Relaxed structures: AuBiTe4

Films of AuBiTe4 with (100) faces were cut to different thicknesses. Each has the bulk's composition, and bare surfaces. Indices refer to the conventional cell of the ordered crystal (P2/m). The in-plane lattice was held at the bulk's, and all atoms relaxed.

The (100) surface of AuBiTe4 (P2/m), 5.9 Å film, relaxed in PBEsol (GPAW):
6
Lattice="4.185 0 0 0 7.3563 0 0 0 17.1546" pbc="T T F"
Te 2.093 3.767 6.853
Te 0 0.667 7.008
Au 2.093 1.609 8.577
Bi 0 5.287 8.577
Te 0 2.55 10.147
Te 2.093 6.807 10.302

The (100) surface of AuBiTe4 (P2/m), 11.7 Å film, relaxed in PBEsol (GPAW):
12
Lattice="4.185 0 0 0 7.3563 0 0 0 23.0111" pbc="T T F"
Te 2.093 4.493 6.759
Te 0 0.609 7.044
Au 2.093 1.736 8.301
Bi 0 5.396 8.617
Te 0 2.447 9.883
Te 2.093 6.476 10.981
Te 2.093 3.929 12.03
Te 0 0.602 13.128
Bi 0 5.009 14.394
Au 2.093 1.312 14.71
Te 0 2.44 15.968
Te 2.093 5.912 16.252

The (100) surface of AuBiTe4 (P2/m), 17.6 Å film, relaxed in PBEsol (GPAW):
18
Lattice="4.185 0 0 0 7.3563 0 0 0 28.8677" pbc="T T F"
Te 2.093 4.42 6.625
Te 0 0.586 7.152
Bi 0 5.23 8.516
Au 2.093 1.546 8.554
Te 0 2.413 10.042
Te 2.093 6.451 10.794
Te 2.093 4.102 12.315
Te 0 0.525 12.971
Au 2.093 1.44 14.434
Bi 0 5.118 14.434
Te 0 2.355 15.896
Te 2.093 6.135 16.553
Te 2.093 3.785 18.074
Te 0 0.467 18.826
Au 2.093 1.335 20.313
Bi 0 5.006 20.351
Te 0 2.294 21.715
Te 2.093 5.817 22.243
